Crystal record: ScNbTe3 (R-3)

The starting structure is that of Zr2Te3 (R-3), with Zr replaced by equal parts of Sc and Nb in one ordered arrangement.

Method
Structure relaxed by PBE in the program GPAW. Relaxed separately: the machine-learned potential PET-OMAD-S.

Computing times, on virtual CPUs of a shared server
Method | k-points | One run
PBE (GPAW) | 5×5×5 | 2.4 min on 2 CPUs
SCAN (VASP) | 5×5×5 | not given
PET-OMAD-S | n/a | under 1 s on 1 CPU
One run is the wall time to compute the 10-atom cell from scratch, at fixed geometry with those k-points, plus any analysis of its bands, orbitals and charges, which differs between methods.

A machine-learned potential finds that this structure, once disturbed, distorts and gains at least 21 meV per atom. The density of states is a broadened average over interpolated bands, and can be 20% or more from the value at the Fermi level itself.

Properties
Property | Method and value
Formation energy (eV/atom) | PBE gives −0.744, PET-OMAD-S gives −0.750
Volume per atom (Å³) | PBE gives 27.39, PET-OMAD-S gives 26.24
Density of states at E_F (states/eV per atom) | PBE gives 0.64

It has no band gap in PBE, and the states at the Fermi level are mainly Nb d.

Stability
At 0 K, PET-OMAD-S finds it unstable, with imaginary vibration at the zone centre (down to 57i cm⁻¹).

Structure
The crystal is trigonal (R-3). Its primitive cell in extended XYZ format, in Å:
10
Lattice="3.3958 1.9606 6.8568 -3.3958 1.9606 6.8568 0 -3.9211 6.8568" pbc="T T T"
Sc 0 0 10.285
Sc 0 0 0
Nb 0 0 3.319
Nb 0 0 17.251
Te -1.204 1.918 12.027
Te 2.264 0.084 12.027
Te -1.059 -2.002 12.027
Te 1.059 2.002 8.543
Te -2.264 -0.084 8.543
Te 1.204 -1.918 8.543